Relaxed structures from a DFT study of Co on In's site in In2O3 (Ia-3); S6-symmetric In site, neutral

They can include metastable forms, forms that only their symmetry keeps from distorting, and reference structures, such as a clean host or a free molecule. Many lattices were held, and may come from another functional.

A supercell with the defect (1 Co, 31 In and 48 O atoms), relaxed in r2SCAN:
80
Lattice="0 0 -10.1756 0 10.1756 0 10.1756 0 0" pbc="T T T"
In 2.513 2.859 -10.158
In 7.686 2.145 -10.141
O 8.884 8.907 -9.348
O 3.689 1.355 -9.216
O 6.536 3.732 -9.203
O 1.431 6.462 -9.216
O 9.347 1.292 -8.907
O 1.269 9.347 -8.884
O 0.96 3.689 -8.821
O 8.833 6.107 -8.758
O 6.067 6.533 -8.843
O 4.068 8.758 -8.834
O 6.462 0.96 -8.744
O 3.737 4.116 -8.749
In 5.103 2.549 -7.975
In 0.034 7.687 -8.031
In 2.859 0.018 -7.663
In 8.031 10.141 -7.687
In 2.201 5.103 -7.627
In 7.298 5.1 -7.64
In 0.018 2.513 -7.317
In 5.075 7.64 -7.298
O 1.355 0.96 -6.487
O 8.843 4.109 -6.533
O 3.745 6.066 -6.51
O 9.216 8.744 -6.462
O 6.444 9.203 -6.536
O 4.116 1.427 -6.439
O 6.067 3.665 -6.431
O 0.972 6.535 -6.444
O 8.758 1.342 -6.107
O 1.427 3.737 -6.06
O 6.51 6.431 -6.067
O 3.643 8.843 -6.067
In 0 0 -5.088
In 5.088 0 -5.088
In 2.549 2.201 -5.073
In 7.64 2.878 -5.1
In 0 5.088 -5.088
In 5.088 5.088 -5.088
In 2.536 7.297 -5.076
In 7.627 7.975 -5.103
O 6.533 1.332 -4.109
O 3.665 3.744 -4.109
O 8.749 6.439 -4.116
O 1.418 8.833 -4.068
O 0.96 1.431 -3.713
O 9.204 3.64 -3.732
O 6.431 4.109 -3.665
O 4.109 6.51 -3.745
O 6.06 8.749 -3.737
O 8.821 9.216 -3.689
O 3.732 0.972 -3.64
O 1.333 6.066 -3.643
In 5.1 2.535 -2.878
In 10.158 7.662 -2.859
In 2.145 0.034 -2.489
In 2.878 5.075 -2.535
In 7.975 5.072 -2.549
In 7.317 10.158 -2.513
In 5.072 7.627 -2.201
In 10.141 2.489 -2.145
O 1.342 4.068 -1.418
O 6.439 6.06 -1.427
O 9.216 6.487 -1.355
O 3.713 9.216 -1.431
O 8.907 0.828 -1.292
O 6.107 1.418 -1.342
O 4.109 3.643 -1.333
O 0.828 8.884 -1.269
O 8.744 3.713 -0.96
O 3.64 6.444 -0.972
O 6.487 8.821 -0.96
O 1.292 1.269 -0.828
Co 0 0 0
In 5.088 0 0
In 0 5.088 0
In 5.088 5.088 0
In 7.662 7.317 -0.018
In 2.489 8.03 -0.035

A supercell with the defect (1 Co, 63 In and 96 O atoms), relaxed in r2SCAN:
160
Lattice="-10.1756 -10.1756 0 -10.1756 0 -10.1756 0 -10.1756 -10.1756" pbc="T T T"
O -11.465 -11.444 -19.52
O -14.279 -13.821 -19.017
O -16.616 -16.238 -18.927
In -12.321 -10.212 -17.863
In -13.055 -15.248 -17.814
In -15.261 -12.717 -17.465
In -10.16 -7.666 -17.496
O -16.61 -14.286 -16.688
O -13.902 -11.147 -16.707
O -8.825 -9.216 -16.677
O -16.238 -18.926 -16.616
O -14.286 -16.687 -16.609
O -11.137 -11.611 -16.638
O -11.599 -8.836 -16.282
O -18.926 -16.616 -16.238
O -13.839 -13.922 -16.236
In -12.717 -17.465 -15.261
In -15.267 -15.267 -15.266
In -12.719 -12.377 -15.277
In -10.179 -10.177 -15.27
In -7.627 -7.975 -15.261
In -17.814 -13.055 -15.248
O -13.821 -19.017 -14.278
O -16.687 -16.61 -14.286
O -11.603 -13.921 -14.295
O -8.756 -11.522 -14.292
O -13.834 -8.834 -14.299
O -11.147 -16.707 -13.902
O -16.236 -13.839 -13.922
O -14.295 -11.603 -13.921
O -11.524 -11.148 -13.853
O -9.207 -8.753 -13.919
O -11.147 -6.519 -13.925
O -13.922 -16.236 -13.839
O -19.017 -14.278 -13.821
O -8.834 -14.299 -13.834
O -6.427 -9.204 -13.833
In -15.248 -17.814 -13.055
In -10.178 -12.724 -13.066
In -17.465 -15.261 -12.717
In -12.377 -15.277 -12.719
In -13.066 -10.179 -12.724
In -7.976 -10.177 -12.72
In -2.856 -10.191 -12.685
In -12.376 -5.09 -12.725
In -15.277 -12.719 -12.377
In -5.09 -12.725 -12.376
In -10.174 -7.631 -12.375
In -10.212 -17.863 -12.321
O -8.836 -16.282 -11.6
O -13.921 -14.295 -11.603
O -16.638 -11.137 -11.611
O -6.432 -11.144 -11.598
O -11.521 -9.209 -11.605
O -8.829 -6.059 -11.596
O -11.445 -19.52 -11.465
O -11.148 -13.854 -11.524
O -9.209 -11.605 -11.52
O -14.292 -8.756 -11.522
O -4.069 -8.752 -11.515
O -6.052 -6.517 -11.518
O -11.135 -3.674 -11.526
O -19.52 -11.465 -11.445
O -11.611 -16.639 -11.137
O -16.707 -13.902 -11.147
O -6.519 -13.925 -11.147
O -13.853 -11.524 -11.147
O -3.674 -11.526 -11.135
O -8.746 -8.831 -11.142
O -11.598 -6.433 -11.144
In -7.666 -17.496 -10.16
In -10.177 -15.27 -10.179
In -12.724 -13.066 -10.179
In -7.631 -12.375 -10.174
In -17.863 -12.321 -10.212
In -15.27 -10.179 -10.177
In -10.176 -10.176 -10.176
In -5.081 -10.172 -10.174
In -12.72 -7.976 -10.177
In -7.627 -7.285 -10.173
In -10.174 -5.081 -10.172
In -5.088 -5.088 -10.176
In -12.685 -2.856 -10.191
In -2.488 -8.031 -10.139
O -8.753 -13.919 -9.207
O -11.605 -11.52 -9.209
O -16.678 -8.825 -9.216
O -6.498 -8.827 -9.204
O -13.833 -6.426 -9.204
O -3.644 -6.449 -9.205
O -8.74 -3.713 -9.214
O -0.832 -8.887 -8.907
O -8.907 -0.832 -8.886
O -9.216 -16.677 -8.825
O -11.522 -14.292 -8.756
O -14.299 -13.834 -8.834
O -16.282 -11.599 -8.836
O -6.059 -11.596 -8.829
O -13.919 -9.207 -8.753
O -11.142 -8.747 -8.831
O -9.204 -6.498 -8.827
O -11.515 -4.069 -8.752
O -8.831 -11.142 -8.746
O -3.713 -9.214 -8.74
O -6.43 -6.056 -8.748
In -10.177 -12.72 -7.976
In -15.261 -7.626 -7.975
In -5.074 -7.632 -7.974
In -10.139 -2.488 -8.031
In -17.495 -10.16 -7.666
In -7.975 -15.261 -7.627
In -12.375 -10.174 -7.631
In -7.285 -10.173 -7.628
In -7.975 -5.074 -7.632
In -2.886 -5.091 -7.634
In -10.173 -7.628 -7.285
In -5.103 -2.537 -7.296
O -13.925 -11.147 -6.519
O -8.827 -9.204 -6.498
O -11.517 -6.052 -6.517
O -1.334 -6.073 -6.53
O -6.43 -4.115 -6.512
O -9.204 -13.832 -6.426
O -11.144 -11.598 -6.433
O -6.056 -8.748 -6.43
O -4.115 -6.512 -6.43
O -9.205 -3.644 -6.449
O -6.517 -11.518 -6.052
O -11.596 -8.829 -6.06
O -8.748 -6.43 -6.056
O -3.664 -3.742 -6.066
O -6.53 -1.335 -6.073
In -12.725 -12.376 -5.09
In -10.172 -10.174 -5.081
In -5.088 -10.176 -5.088
In -7.632 -7.975 -5.074
In -2.537 -7.296 -5.103
In -10.176 -5.088 -5.088
In -5.085 -5.085 -5.085
In 0 -5.088 -5.088
In -7.634 -2.886 -5.09
In -5.088 0 -5.088
O -8.752 -11.515 -4.069
O -6.512 -6.43 -4.115
O -1.425 -3.736 -4.113
O -11.526 -11.135 -3.674
O -9.214 -8.74 -3.713
O -3.742 -6.065 -3.664
O -6.066 -3.664 -3.742
O -4.113 -1.425 -3.735
O -6.449 -9.204 -3.644
In -10.191 -12.685 -2.856
In -5.09 -7.634 -2.886
In -8.03 -10.139 -2.488
In -7.296 -5.103 -2.538
O -3.736 -4.113 -1.425
O -6.073 -6.531 -1.335
O -8.886 -8.907 -0.832
In -5.088 -5.088 0
Co 0 0 0

A supercell with the defect (1 Co, 31 In and 48 O atoms), relaxed in HSE06:
80
Lattice="0 0 -10.1514 0 10.1514 0 10.1514 0 0" pbc="T T T"
In 7.669 2.137 -10.12
In 2.508 2.853 -10.133
O 8.861 8.887 -9.324
O 3.682 1.353 -9.192
O 6.519 3.722 -9.179
O 1.425 6.45 -9.193
O 9.324 1.29 -8.887
O 1.264 9.324 -8.861
O 0.96 3.682 -8.798
O 6.053 6.516 -8.821
O 4.058 8.74 -8.811
O 6.45 0.959 -8.727
O 3.727 4.105 -8.729
O 8.811 6.094 -8.74
In 5.092 2.543 -7.957
In 0.031 7.668 -8.014
In 8.014 10.12 -7.668
In 2.853 0.019 -7.644
In 2.194 5.092 -7.608
In 7.279 5.088 -7.622
In 0.019 2.508 -7.298
In 5.064 7.622 -7.279
O 1.353 0.96 -6.47
O 8.821 4.098 -6.516
O 3.735 6.054 -6.494
O 9.193 8.727 -6.45
O 6.43 9.179 -6.519
O 4.105 1.422 -6.424
O 6.054 3.657 -6.416
O 0.972 6.519 -6.43
O 8.74 1.341 -6.094
O 6.494 6.416 -6.054
O 3.636 8.821 -6.053
O 1.422 3.727 -6.046
In 0 0 -5.076
In 5.076 0 -5.076
In 2.543 2.194 -5.06
In 7.622 2.873 -5.088
In 0 5.076 -5.076
In 5.076 5.076 -5.076
In 2.529 7.279 -5.064
In 7.608 7.957 -5.092
O 6.516 1.331 -4.098
O 3.657 3.735 -4.098
O 8.729 6.424 -4.105
O 1.411 8.811 -4.058
O 0.959 1.425 -3.701
O 9.179 3.632 -3.722
O 6.416 4.098 -3.657
O 4.098 6.494 -3.735
O 6.046 8.729 -3.727
O 8.798 9.192 -3.682
O 3.722 0.972 -3.632
O 1.331 6.053 -3.636
In 5.088 2.529 -2.873
In 10.133 7.644 -2.853
In 2.137 0.031 -2.483
In 2.873 5.064 -2.529
In 7.957 5.06 -2.543
In 7.298 10.133 -2.508
In 5.06 7.608 -2.194
In 10.12 2.483 -2.137
O 1.341 4.058 -1.411
O 6.424 6.046 -1.422
O 9.192 6.47 -1.353
O 3.701 9.193 -1.425
O 8.887 0.828 -1.29
O 6.094 1.411 -1.341
O 4.098 3.636 -1.331
O 0.828 8.861 -1.264
O 8.727 3.701 -0.959
O 3.632 6.43 -0.972
O 6.47 8.798 -0.96
O 1.29 1.264 -0.828
Co 0 0 0
In 5.076 0 0
In 0 5.076 0
In 5.076 5.076 0
In 7.644 7.298 -0.019
In 2.483 8.014 -0.031

A supercell with the defect (1 Co, 31 In and 48 O atoms), relaxed in PBEsol:
80
Lattice="0 0 -10.1698 0 10.1698 0 10.1698 0 0" pbc="T T T"
In 2.509 2.857 -10.151
In 7.684 2.141 -10.132
O 8.896 8.91 -9.352
O 3.686 1.354 -9.211
O 6.53 3.73 -9.197
O 1.431 6.456 -9.21
O 9.351 1.274 -8.91
O 1.26 9.352 -8.896
O 0.958 3.686 -8.816
O 8.828 6.11 -8.754
O 6.065 6.529 -8.839
O 4.06 8.754 -8.828
O 6.456 0.96 -8.738
O 3.733 4.111 -8.746
In 5.1 2.548 -7.972
In 0.038 7.684 -8.029
In 2.857 0.019 -7.661
In 8.029 10.132 -7.684
In 2.198 5.1 -7.622
In 7.292 5.098 -7.636
In 0.018 2.509 -7.313
In 5.072 7.636 -7.292
O 1.354 0.958 -6.483
O 8.839 4.105 -6.529
O 3.742 6.064 -6.505
O 9.21 8.738 -6.456
O 6.44 9.197 -6.53
O 4.111 1.424 -6.436
O 6.064 3.665 -6.427
O 0.973 6.53 -6.44
O 8.754 1.341 -6.11
O 1.424 3.733 -6.059
O 6.505 6.427 -6.064
O 3.64 8.839 -6.065
In 0 0 -5.085
In 5.085 0 -5.085
In 2.548 2.198 -5.07
In 7.636 2.878 -5.098
In 0 5.085 -5.085
In 5.085 5.085 -5.085
In 2.534 7.292 -5.072
In 7.622 7.972 -5.1
O 6.529 1.331 -4.105
O 3.665 3.742 -4.105
O 8.746 6.436 -4.111
O 1.416 8.828 -4.06
O 0.96 1.431 -3.714
O 9.197 3.639 -3.73
O 6.427 4.105 -3.665
O 4.105 6.505 -3.742
O 6.059 8.746 -3.733
O 8.816 9.211 -3.686
O 3.73 0.973 -3.639
O 1.331 6.065 -3.64
In 5.098 2.534 -2.878
In 10.151 7.661 -2.857
In 2.141 0.038 -2.485
In 2.878 5.072 -2.534
In 7.972 5.07 -2.548
In 7.313 10.151 -2.509
In 5.07 7.622 -2.198
In 10.132 2.485 -2.141
O 1.341 4.06 -1.416
O 6.436 6.059 -1.424
O 9.211 6.483 -1.354
O 3.714 9.21 -1.431
O 8.91 0.818 -1.274
O 6.11 1.416 -1.341
O 4.105 3.64 -1.331
O 0.818 8.896 -1.26
O 8.738 3.714 -0.96
O 3.639 6.44 -0.973
O 6.483 8.816 -0.958
O 1.274 1.26 -0.818
Co 0 0 0
In 5.085 0 0
In 0 5.085 0
In 5.085 5.085 0
In 7.661 7.313 -0.018
In 2.485 8.029 -0.038
